Relaxed structures: Ca2HgO2Br2

In Ca2HgO2Br2, every Br atom was replaced by Cl or I. Each began in the structure of Ca2HgO2Br2, and the atoms and the lattice relaxed within its symmetry.

Ca2HgO2Br2 (C2/m), unstable to distortion according to a learned potential, relaxed in PBEsol (VASP):
{"group": "C2/m", "cell": {"a": 11.962, "b": 3.748, "c": 8.039, "beta": 126.47}, "sites": [["Br", "4i", 0.0786, 0.5, 0.3817], ["Ca", "4i", 0.1814, 0, 0.7733], ["Hg", "2a", 0, 0, 0], ["O", "4i", 0.1928, 0, 0.0701]]}

Ca2HgO2Cl2 (C2/m), unstable to distortion according to a learned potential, relaxed in r2SCAN (VASP):
{"group": "C2/m", "cell": {"a": 12.14, "b": 3.631, "c": 8.022, "beta": 127.97}, "sites": [["Ca", "4i", 0.1719, 0, 0.7615], ["Cl", "4i", 0.0747, 0.5, 0.3916], ["Hg", "2a", 0, 0, 0], ["O", "4i", 0.1896, 0, 0.0677]]}

Ca2HgO2Cl2 (C2/m), unstable to distortion according to a learned potential, relaxed in PBEsol (VASP):
{"group": "C2/m", "cell": {"a": 12.045, "b": 3.604, "c": 7.904, "beta": 127.69}, "sites": [["Ca", "4i", 0.1724, 0, 0.7609], ["Cl", "4i", 0.0735, 0.5, 0.3891], ["Hg", "2a", 0, 0, 0], ["O", "4i", 0.1904, 0, 0.069]]}

Ca2HgO2I2 (C2/m), unstable to distortion according to a learned potential, relaxed in PBEsol (VASP):
{"group": "C2/m", "cell": {"a": 11.898, "b": 3.973, "c": 8.342, "beta": 124.32}, "sites": [["Ca", "4i", 0.1965, 0, 0.7969], ["Hg", "2a", 0, 0, 0], ["I", "4i", 0.0782, 0.5, 0.3644], ["O", "4i", 0.1961, 0, 0.0721]]}

Ca2HgO2I2 (C2/m), held on the lattice of Ca2HgO2Br2, relaxed in r2SCAN (VASP):
{"group": "C2/m", "cell": {"a": 12.076, "b": 3.778, "c": 8.175, "beta": 126.79}, "sites": [["Ca", "4i", 0.1884, 0, 0.7825], ["Hg", "2a", 0, 0, 0], ["I", "4i", 0.0831, 0.5, 0.3773], ["O", "4i", 0.1923, 0, 0.0677]]}

Ca2HgO2I2 (C2/m), held on the lattice of Ca2HgO2Br2, relaxed in PBEsol (VASP):
{"group": "C2/m", "cell": {"a": 11.962, "b": 3.748, "c": 8.039, "beta": 126.47}, "sites": [["Ca", "4i", 0.1884, 0, 0.7813], ["Hg", "2a", 0, 0, 0], ["I", "4i", 0.0839, 0.5, 0.3771], ["O", "4i", 0.1935, 0, 0.069]]}
